Relaxed structures: MnBiTe3

Shear strain was applied to MnBiTe3 between [001] and [010]. The strain is the decrease of the right angle between them, in hundredths of a radian. Indices refer to the conventional cell of the ordered crystal (C2/m). Only the atoms relaxed in the strained cells.

MnBiTe3 (C2/m), +1.5% shear strain between [001] and [010], spin-polarized, relaxed in rev-vdW-DF2 (VASP):
{"group": "P-1", "cell": {"a": 6.83, "b": 7.242, "c": 7.271, "alpha": 119.36, "beta": 99.37, "gamma": 97.9}, "sites": [["Bi", "2i", 0.2621, 0.9363, 0.4318], ["Mn", "2i", 0.4996, 0.3311, 0.1697], ["Te", "2i", 0.2571, 0.5107, 0.4294], ["Te", "2i", 0.2576, 0.932, 0.0061], ["Te", "2i", 0.2628, 0.3596, 0.8567]]}

MnBiTe3 (C2/m), +3% shear strain between [001] and [010], spin-polarized, relaxed in rev-vdW-DF2 (VASP):
{"group": "P-1", "cell": {"a": 6.83, "b": 7.229, "c": 7.285, "alpha": 119.37, "beta": 100.1, "gamma": 97.17}, "sites": [["Bi", "2i", 0.2621, 0.9381, 0.4296], ["Mn", "2i", 0.4992, 0.3314, 0.1701], ["Te", "2i", 0.2568, 0.5127, 0.4281], ["Te", "2i", 0.2578, 0.9333, 0.0039], ["Te", "2i", 0.263, 0.3609, 0.855]]}

MnBiTe3 (C2/m), +4.5% shear strain between [001] and [010], spin-polarized, relaxed in rev-vdW-DF2 (VASP):
{"group": "P-1", "cell": {"a": 6.831, "b": 7.215, "c": 7.3, "alpha": 119.38, "beta": 100.83, "gamma": 96.43}, "sites": [["Bi", "2i", 0.262, 0.9403, 0.4274], ["Mn", "2i", 0.499, 0.3323, 0.1707], ["Te", "2i", 0.2564, 0.5149, 0.4267], ["Te", "2i", 0.2582, 0.9347, 0.0018], ["Te", "2i", 0.2627, 0.3623, 0.8536]]}
